Relaxed structures: Ti2AlC

One point defect at a time was put into Ti2AlC: C vacancy; Al-on-C antisite; Al vacancy. The perfect cell has 32 atoms. Its lattice was held, and the atoms relaxed.

A neutral C vacancy in Ti2AlC (P63/mmc), 32-atom cell, relaxed in PBE (GPAW):
{"group": "P-3m1", "cell": {"a": 6.134, "c": 13.735}, "sites": [["Al", "2d", "1/3", "2/3", 0.2508], ["Al", "6i", 0.1665, 0.333, 0.7501], ["C", "1b", 0, 0, 0.5], ["C", "3e", 0, 0.5, 0], ["C", "3f", 0, 0.5, 0.5], ["Ti", "2d", "1/3", "2/3", 0.5835], ["Ti", "2d", "1/3", "2/3", 0.9162], ["Ti", "6i", 0.1666, 0.3332, 0.4164], ["Ti", "6i", 0.172, 0.3441, 0.0857]]}

A neutral Al-on-C antisite in Ti2AlC (P63/mmc), 32-atom cell, relaxed in PBE (GPAW):
{"group": "P-3m1", "cell": {"a": 6.134, "c": 13.735}, "sites": [["Al", "1a", 0, 0, 0], ["Al", "2d", "1/3", "2/3", 0.2606], ["Al", "6i", 0.1698, 0.3397, 0.7482], ["C", "1b", 0, 0, 0.5], ["C", "3e", 0, 0.5, 0], ["C", "3f", 0, 0.5, 0.5], ["Ti", "2d", "1/3", "2/3", 0.5825], ["Ti", "2d", "1/3", "2/3", 0.9178], ["Ti", "6i", 0.1662, 0.3324, 0.4165], ["Ti", "6i", 0.1858, 0.3717, 0.0947]]}

A neutral Al vacancy in Ti2AlC (P63/mmc), 32-atom cell, relaxed in PBE (GPAW):
{"group": "P-6m2", "cell": {"a": 6.134, "c": 13.735}, "sites": [["Al", "1e", "2/3", "1/3", 0], ["Al", "3j", 0.1665, 0.333, 0], ["Al", "3k", 0.5003, 0.0005, 0.5], ["C", "2h", "1/3", "2/3", 0.2504], ["C", "6n", 0.3329, 0.1664, 0.2521], ["Ti", "2g", 0, 0, 0.168], ["Ti", "2i", "2/3", "1/3", 0.3351], ["Ti", "6n", 0.1693, 0.3387, 0.3339], ["Ti", "6n", 0.5007, 0.0014, 0.1673]]}
